Sm2Cr17C3 (R-3m)

The starting structure is that of Tb2Fe17C3 (R-3m), with Tb replaced by Sm, and Fe replaced by Cr.

Method
VASP relaxed the atoms and the lattice in PBE, with PBE PAW potentials (C, Cr_pv, Sm_3), a 520 eV cutoff, Gaussian smearing of 0.1 eV and 4×4×4 k-points along the computed cell's own vectors. The spins are collinear and spin–orbit coupling is left out, so no moment has an orbital part. An atom's moment is the part within a sphere round it, so the atoms' moments needn't add up to the cell's.

Computing times, on virtual CPUs of a shared server
Method | k-points | Work | Runs | Total CPU time
PBE (VASP) | 4×4×4 | 1 cell of 22 atoms, relaxed | 4 | 2.6 h
A total includes any relaxation, mostly from another method's geometry, and further runs for band edges, spin states, other properties or references, whose cells and meshes can differ.

The 4f electrons of Sm are frozen in the core, as in Sm³⁺, so no computed moment includes theirs. By Hund's rules the free ion has 0.71 μB, from spin and orbit together, and a crystal's field can lower that. The PBE formation energy is against the pure elements, each relaxed by the same method, and has no fitted corrections. In a test on known compounds, such values lay typically 0.05 eV per atom from measured enthalpies, and over 0.18 in one case of ten.

Structure
The crystal is trigonal (R-3m). Its 22-atom cell in fractional coordinates:
a, b, c = 6.578, 6.578, 6.578 Å; α, β, γ = 83.58°, 83.58°, 83.58°
C 0.5 0 0.5
C 0.5 0.5 0
C 0 0.5 0.5
Cr 0 0.5 0
Cr 0 0 0.5
Cr 0.5 0 0
Cr 0.2813 0 0.7187
Cr 0.7187 0.2813 0
Cr 0 0.7187 0.2813
Cr 0.2813 0.7187 0
Cr 0 0.2813 0.7187
Cr 0.7187 0 0.2813
Cr 0.3336 0.8718 0.3336
Cr 0.3336 0.3336 0.8718
Cr 0.8718 0.3336 0.3336
Cr 0.6664 0.1282 0.6664
Cr 0.6664 0.6664 0.1282
Cr 0.1282 0.6664 0.6664
Cr 0.9054 0.9054 0.9054
Cr 0.0946 0.0946 0.0946
Sm 0.646 0.646 0.646
Sm 0.354 0.354 0.354

Spin moments in μB, without the 4f electrons of Sm, in the same order of atoms:
PBE: 0.00 0.00 0.00 0.00 0.00 0.00 0.00 0.00 0.00 0.00 0.00 0.00 0.00 0.00 0.00 0.00 0.00 0.00 0.00 0.00 0.00 0.00

Results
Property | Method and value
Net spin moment of the 22-atom cell, without the 4f electrons of Sm | PBE gives 0.00 μB
Formation energy | PBE gives 0.042 eV/atom
Volume | PBE gives 12.71 Å³ per atom

In PBE the state given has no atom with a moment of 0.1 μB or more, and no gap or one of under 0.1 eV. Its spins started with sizes of 3 μB on Cr. The crystal was relaxed from a start with parallel spins. No antiparallel start was tried, and one might keep its moments. The relaxation kept the symmetry of the atoms and their starting spins. Any distortions of under 0.02 Å were then averaged out.

As the formation energy is positive, the crystal is unstable against its elements in this method.